Magnetic moments of Na3Nd3CoP4 (P63mc)

The starting structure is that of Na3Ca3AlAs4 (P63mc), with Ca replaced by Nd, Al replaced by Co, and As replaced by P.

Method
VASP relaxed the atoms and the lattice in PBE, with PBE PAW potentials (Na_pv, P, Co, Nd_3), a 520 eV cutoff, Gaussian smearing of 0.1 eV and 4×4×4 k-points along the computed cell's own vectors. The spins are collinear and spin–orbit coupling is left out, so no moment has an orbital part. An atom's moment is the part within a sphere round it, so the atoms' moments needn't add up to the cell's. In a test, such moments on V to Ni lay typically 0.2 to 0.4 μB from measured ordered moments. In a test, a search of spin orders like the one below ended with antiparallel spins for three in four known antiferromagnets, and with parallel ones for seven in eight ferromagnets.

Computing times, on virtual CPUs of a shared server
Method | k-points | Work | Runs | Total CPU time
PBE (VASP) | 4×4×4 | 1 cell of 22 atoms, relaxed | 4 | 2.3 h
A total includes any relaxation, mostly from another method's geometry, and further runs for band edges, spin states, other properties or references, whose cells and meshes can differ.

The 4f electrons of Nd are frozen in the core, as in Nd³⁺, so no computed moment includes theirs. By Hund's rules the free ion has 3.27 μB, from spin and orbit together, and a crystal's field can lower that. The PBE formation energy is against the pure elements, each relaxed by the same method, and has no fitted corrections. In a test on known compounds, such values lay typically 0.05 eV per atom from measured enthalpies, and over 0.18 in one case of ten. It doesn't show whether the crystal is stable against other compounds.

Structure
The crystal is hexagonal, P63mc (No. 186), with a = 9.077 Å, c = 6.976 Å. These and the sites are of the conventional cell, and the computed one has 22 atoms.

Element | Site | Position | Spin moment in PBE, without the 4f electrons of Nd (μB)
Na | 6c | 0.1251, 0.2502, 0.1774 | 0.00
P | 6c | 0.3906, 0.1953, 0.2730 | 0.02
P | 2b | 1/3, 2/3, 0.2103 | 0.01
Co | 2b | 2/3, 1/3, 0.3673 | 0.78
Nd | 6c | 0.5186, 0.0373, 0.0039 | 0.00

Results
Property | Method and value
Net spin moment of the 22-atom cell, without the 4f electrons of Nd | PBE gives 1.98 μB
Formation energy | PBE gives −0.817 eV/atom
Volume | PBE gives 22.62 Å³ per atom

In PBE the state given has parallel spins, and no gap or one of under 0.1 eV. Its spins started with sizes of 2.5 μB on Co. The crystal was first relaxed from a start with parallel spins, and one other pattern of signs was then tried at that geometry. The first state is the one given. The other had antiparallel spins that cancel, and lay 18 meV per atom of Co above it. An order that wasn't tried may lie lower. The relaxation kept the symmetry of the atoms and their starting spins. Any distortions of under 0.02 Å were then averaged out.